Relaxed structures: PtNi2Cu2Al5

Films of PtNi2Cu2Al5 with (11-20) faces were cut to different thicknesses. Each has the bulk's composition, and bare surfaces. Indices refer to the conventional cell of the ordered crystal (P3m1). The in-plane lattice was held at the bulk's, and all atoms relaxed.

The (11-20) surface of PtNi2Cu2Al5 (P3m1), 4.0 Å film, relaxed in LDA (VASP):
20
Lattice="10.0485 0 0 0 6.8807 0 0 0 14.9863" pbc="T T F"
Cu 0.425 5.706 6.313
Al 5.096 1.087 6.359
Al 0.572 1.316 6.432
Al 8.068 5.761 6.387
Ni 4.389 3.426 6.619
Al 6.742 3.483 6.606
Ni 5.687 5.649 6.596
Cu 9.235 3.537 6.747
Pt 1.786 3.497 6.779
Al 3.22 5.527 6.751
Pt 1.786 0.057 8.208
Cu 9.235 0.097 8.239
Al 3.22 2.087 8.235
Al 6.742 0.043 8.38
Ni 5.687 2.208 8.39
Ni 4.389 6.867 8.367
Al 8.068 2.321 8.6
Al 5.096 4.528 8.627
Al 0.572 4.757 8.554
Cu 0.425 2.266 8.674

The (11-20) surface of PtNi2Cu2Al5 (P3m1), 6.0 Å film, relaxed in LDA (VASP):
30
Lattice="10.0485 0 0 0 6.8807 0 0 0 16.9725" pbc="T T F"
Cu 0.485 5.695 6.344
Al 0.808 1.188 6.384
Al 4.968 1.131 6.458
Al 6.693 3.499 6.525
Al 8.103 5.742 6.505
Ni 4.339 3.43 6.606
Pt 1.821 3.45 6.643
Ni 5.666 5.724 6.584
Cu 9.236 3.535 6.677
Al 3.165 5.605 6.722
Pt 1.794 0.04 8.486
Ni 4.33 0.021 8.486
Cu 9.229 0.013 8.486
Cu 0.367 2.244 8.486
Ni 5.691 2.237 8.486
Al 3.145 2.288 8.486
Al 8.061 2.279 8.486
Al 5.107 4.559 8.486
Al 0.665 4.653 8.486
Al 6.696 6.878 8.486
Pt 1.821 3.45 10.33
Cu 9.236 3.535 10.296
Al 3.165 5.605 10.25
Ni 4.339 3.43 10.366
Al 6.693 3.499 10.447
Ni 5.666 5.724 10.389
Al 4.968 1.131 10.515
Al 8.103 5.742 10.468
Al 0.808 1.188 10.588
Cu 0.485 5.695 10.629

The (11-20) surface of PtNi2Cu2Al5 (P3m1), 7.9 Å film, relaxed in LDA (VASP):
40
Lattice="10.0485 0 0 0 6.8807 0 0 0 18.9588" pbc="T T F"
Al 2.416 1.389 6.278
Al 5.136 1.052 6.375
Al 7.926 5.801 6.418
Al 6.601 3.486 6.548
Cu 0.308 5.819 6.523
Ni 4.233 3.251 6.613
Al 3.218 5.598 6.587
Ni 5.607 5.654 6.598
Pt 1.715 3.677 6.735
Cu 9.118 3.7 6.739
Cu 0.292 2.073 8.045
Pt 1.721 0 8.339
Ni 4.265 0.031 8.458
Ni 5.616 2.224 8.479
Al 8.019 2.242 8.463
Al 4.945 4.54 8.512
Al 6.617 6.81 8.514
Cu 9.118 6.81 8.471
Al 3.035 2.373 8.699
Al 0.529 4.569 8.688
Al 0.529 1.129 10.271
Al 3.035 5.813 10.26
Al 4.945 1.1 10.447
Al 6.617 3.369 10.444
Cu 9.118 3.37 10.488
Ni 4.265 3.471 10.501
Ni 5.616 5.665 10.479
Al 8.019 5.682 10.496
Pt 1.721 3.441 10.619
Cu 0.292 5.513 10.914
Pt 1.715 0.236 12.224
Cu 9.118 0.26 12.22
Ni 4.233 6.691 12.346
Al 6.601 0.045 12.41
Al 3.218 2.158 12.372
Ni 5.607 2.214 12.361
Cu 0.308 2.379 12.436
Al 7.926 2.361 12.541
Al 5.136 4.492 12.584
Al 2.416 4.829 12.681
